Computed properties of Mg2ScPd3 (P4/mmm)

The starting structure is a calculated one from the Alexandria database (agm003438847).

How was it computed?
The geometry is from r2SCAN (500 eV cutoff) under symmetry constraints. Values from PBEsol follow a separate relaxation.

Computing times, on virtual CPUs of a shared AMD EPYC server
Method | k-points | One run
r2SCAN | 13×13×4 | 36 s on 1 CPU
PBEsol | 13×13×4 | 32 s on 1 CPU
r2SCAN+SOC | 13×13×4 | 1.7 min on 1 CPU
HSE06 | 11×11×3 | 58 s on 4 CPUs
One run is the wall time to compute the 6-atom cell from scratch, at fixed geometry with those k-points, plus any analysis of its bands, orbitals and charges, which differs between methods.

The plasma energy is the unscreened one, from the bands' slopes on the Fermi surface, which was sampled on a fine grid of its own, and not on the k-mesh. It is not the plasmon's energy, which is shifted by transitions between bands. Among metals that have been measured, Drude fits to optical data mostly come within 10% of such values for simple and noble metals. They are up to about 40% lower for transition metals and their compounds, and lower still for strongly correlated ones. The mean over directions is a root mean square. The resistivity is only the part that phonons cause in a perfect, ordered crystal, by the Boltzmann equation with harmonic phonons and no thermal expansion. In tests, half of 74 compounds measured 1.1 to 2 times r2SCAN's value, or 1.2 to 2.1 times PBEsol's, in part from their defects. A quarter measured more, carbides often several times as much, and a few about a third less than was computed. The mean over directions is the inverse of the mean conductivity, and is near a polycrystal's value.

Where are the atoms?
The crystal is tetragonal (P4/mmm). Its primitive cell in JSON:
{"lattice_angstrom": [[3.2409, 0.0, 0.0], [0.0, 3.2409, 0.0], [0.0, 0.0, 9.4227]], "species": ["Mg", "Mg", "Sc", "Pd", "Pd", "Pd"], "fractional": [[0.0, 0.0, 0.3388], [0.0, 0.0, 0.6612], [0.0, 0.0, 0.0], [0.5, 0.5, 0.5], [0.5, 0.5, 0.1699], [0.5, 0.5, 0.8301]]}

What does the calculation predict?
Formation energy (eV/atom): r2SCAN gives −0.804, PBEsol gives −0.778
Volume per atom (Å³): r2SCAN gives 16.50, PBEsol gives 16.22
Resistivity from phonons at 300 K (mean over directions), in μΩ cm: r2SCAN gives 7.6, PBEsol gives 8.1
Drude plasma energy (mean over directions), in eV: r2SCAN gives 6.39, PBEsol gives 6.23

It has no band gap in r2SCAN. It has none in HSE06 either.

What is known of its stability?
At 0 K, r2SCAN finds no imaginary vibration in a supercell of 192 atoms.